Computed properties of GaB2P3 (Imm2)

This crystal was built from GaAl2P3 (Imm2; itself made from AlP by substitution) by replacing Al by B.

Structure relaxed by PBEsol in the program VASP. Also run on that structure: the hybrid HSE06@PBE (GPAW). Relaxed separately: the machine-learned potential PET-MAD-S 1.6.

Computing times, on virtual CPUs of a shared Intel Xeon server
Method | k-points | One run
PBEsol (VASP) | 7×7×7 | not given
MS2 (GPAW) | 7×7×7 | 4.4 min on 2 CPUs
HSE06@PBE (GPAW) | 4×4×4 | 93 s on 2 CPUs
PET-MAD-S 1.6 | n/a | under 1 s on 1 CPU
One run is the wall time to compute the 6-atom cell from scratch, at fixed geometry with those k-points, plus any analysis of its bands, orbitals and charges, which differs between methods.

The formation energy's elemental references include orthorhombic P. The hardness isn't simulated, but is estimated as 0.151 times the shear modulus, by Teter's empirical rule. In tests on known covalent crystals, that was typically within 20% of the measured hardness, and at times 50% off. It leaves out the hardening of real samples by alloying, dopants and other defects.

data_GaB2P3
_symmetry_space_group_name_H-M 'Imm2'
_symmetry_Int_Tables_number 44
_cell_length_a 3.37
_cell_length_b 10.199
_cell_length_c 4.88
_cell_angle_alpha 90
_cell_angle_beta 90
_cell_angle_gamma 90
loop_
_atom_site_label
_atom_site_fract_x
_atom_site_fract_y
_atom_site_fract_z
B1 0 0.3285 0.9984
P1 0.5 0 0.3094
P2 0 0.1862 0.7236
Ga1 0 0 0.9967

Ga has 4 P at 2.27 to 2.32 Å; B has 4 P at 1.98 to 2.02 Å.

At 0 K, PBEsol finds no imaginary vibration at the zone centre.

Band gap (eV): PBEsol gives 0.36, HSE06@PBE gives 1.17
Formation energy (eV/atom): PBEsol gives −0.285, PET-MAD-S 1.6 gives −0.361
Volume per atom (Å³): PBEsol gives 13.98, PET-MAD-S 1.6 gives 14.07
Bulk modulus (GPa): PBEsol gives 133, PET-MAD-S 1.6 gives 131
Vickers hardness estimate (GPa): PBEsol gives 15.8, PET-MAD-S 1.6 gives 15.4
Harmonic-mean electron mass (m_e): PBEsol gives 0.316

In PBEsol the gap is indirect; the valence edge is mainly P p.